Orthorhombic KLiTlTaSe4 from first principles

This crystal was derived from KTl2TaSe4 (I-42m) by replacing 50% of the Tl by In in an ordered pattern, then replacing In by Li.

The geometry is from r2SCAN (our DFT code, 500 eV cutoff) under symmetry constraints. Values from the hybrid HSE06 (our DFT code), PBEsol (our DFT code) and the machine-learned potential PET-OMAD-S+D3(BJ) follow a separate relaxation.

Computing times, on virtual CPUs of a shared AMD EPYC server
Method | k-points | One run
r2SCAN (our DFT code) | 4×4×4 | 54 s on 1 CPU
PBEsol (our DFT code) | 4×4×4 | 29 s on 1 CPU
TM (VASP) | 4×4×4 | not given
DD-r2SCANH (VASP) | 3×3×3 | not given
HSE06 (our DFT code) | 3×3×3 | 86 s on 1 CPU
PET-OMAD-S+D3(BJ) | n/a | under 1 s on 1 CPU
One run is the wall time to compute the 8-atom cell from scratch, at fixed geometry with those k-points, plus any analysis of its bands, orbitals and charges, which differs between methods. One run of DD-r2SCANH (VASP) leaves out the run for its permittivity. Semilocal runs correct the energies, forces and stresses of HSE06 (our DFT code) for a coarse k-mesh, and a single run's time leaves them out.

A machine-learned potential finds that this structure, once disturbed, distorts and gains at least 23 meV per atom. Spin-orbit coupling is left out of the properties listed below, though the crystal holds Tl. The HSE06 k-mesh is coarse, which can put its gap about 0.05 eV off.

Orthorhombic, I222 (No. 23), with a = 6.806 Å, b = 8.081 Å, c = 8.200 Å
K 2a (0, 0, 0)
Se 8k (0.216, 0.169, 0.338)
Ta 2c (0, 0, 1/2)
Li 2d (0, 1/2, 0)
Tl 2b (1/2, 0, 0)

Li has 4 Se at 2.72 Å.

Property | r2SCAN | HSE06 | PBEsol | PET-OMAD-S+D3(BJ)
Band gap (eV) | 2.35 | 2.87 | 1.92 | n/a
Formation energy (eV/atom) | −1.069 | −1.008 | −0.853 | −0.822
Volume per atom (Å³) | 28.19 | 28.58 | 26.75 | 24.74
Bulk modulus (GPa) | n/a | n/a | 23 | 26
Harmonic-mean hole mass (m_e) | 1.08 | 1.01 | 0.95 | n/a
Long-wavelength refractive index | 2.38 | n/a | 2.61 | n/a
Shear modulus (GPa) | n/a | n/a | 10 | 11
Debye temperature from elasticity (K) | n/a | n/a | 146 | 152
Highest TO phonon at Γ (cm⁻¹) | 293 | 288 | 295 | 335

In r2SCAN the gap is direct; the valence edge is mainly Se p; the conduction edge is mainly Ta d.

At 0 K, r2SCAN finds a vibration that is very soft or unstable.